Relaxed structures: AuCu

In AuCu, every Cu atom was replaced by Ni, Pd or Ag. Each began in the structure of AuCu, and the atoms and the lattice relaxed within its symmetry.

AuCu (P4/mmm), relaxed in WC (Quantum ESPRESSO):
{"group": "P4/mmm", "cell": {"a": 2.792, "c": 3.662}, "sites": [["Au", "1a", 0, 0, 0], ["Cu", "1d", 0.5, 0.5, 0.5]]}

AuNi (P4/mmm), spin-polarized, relaxed in PBE (VASP):
{"group": "P4/mmm", "cell": {"a": 2.907, "c": 3.402}, "sites": [["Au", "1a", 0, 0, 0], ["Ni", "1d", 0.5, 0.5, 0.5]]}

AuNi (P4/mmm), spin-polarized, relaxed in WC (Quantum ESPRESSO):
{"group": "P4/mmm", "cell": {"a": 2.84, "c": 3.412}, "sites": [["Au", "1a", 0, 0, 0], ["Ni", "1d", 0.5, 0.5, 0.5]]}

AuPd (P4/mmm), relaxed in PBE (VASP):
{"group": "P4/mmm", "cell": {"a": 2.868, "c": 4.025}, "sites": [["Au", "1a", 0, 0, 0], ["Pd", "1d", 0.5, 0.5, 0.5]]}

AuPd (P4/mmm), relaxed in WC (Quantum ESPRESSO):
{"group": "P4/mmm", "cell": {"a": 2.825, "c": 3.972}, "sites": [["Au", "1a", 0, 0, 0], ["Pd", "1d", 0.5, 0.5, 0.5]]}

AuAg (P4/mmm), relaxed in PBE (VASP):
{"group": "P4/mmm", "cell": {"a": 2.909, "c": 4.209}, "sites": [["Ag", "1d", 0.5, 0.5, 0.5], ["Au", "1a", 0, 0, 0]]}

AuAg (P4/mmm), relaxed in WC (Quantum ESPRESSO):
{"group": "P4/mmm", "cell": {"a": 2.861, "c": 4.127}, "sites": [["Ag", "1d", 0.5, 0.5, 0.5], ["Au", "1a", 0, 0, 0]]}

AuAg (P4/mmm), relaxed in vdW-DF-C09 (SIESTA):
{"group": "P4/mmm", "cell": {"a": 2.874, "c": 4.131}, "sites": [["Ag", "1d", 0.5, 0.5, 0.5], ["Au", "1a", 0, 0, 0]]}

AuPd (P4/mmm), held on the lattice of AuCu, relaxed in PBE (VASP):
{"group": "P4/mmm", "cell": {"a": 2.833, "c": 3.74}, "sites": [["Au", "1a", 0, 0, 0], ["Pd", "1d", 0.5, 0.5, 0.5]]}

AuPd (P4/mmm), held on the lattice of AuCu, relaxed in WC (Quantum ESPRESSO):
{"group": "P4/mmm", "cell": {"a": 2.792, "c": 3.663}, "sites": [["Au", "1a", 0, 0, 0], ["Pd", "1d", 0.5, 0.5, 0.5]]}
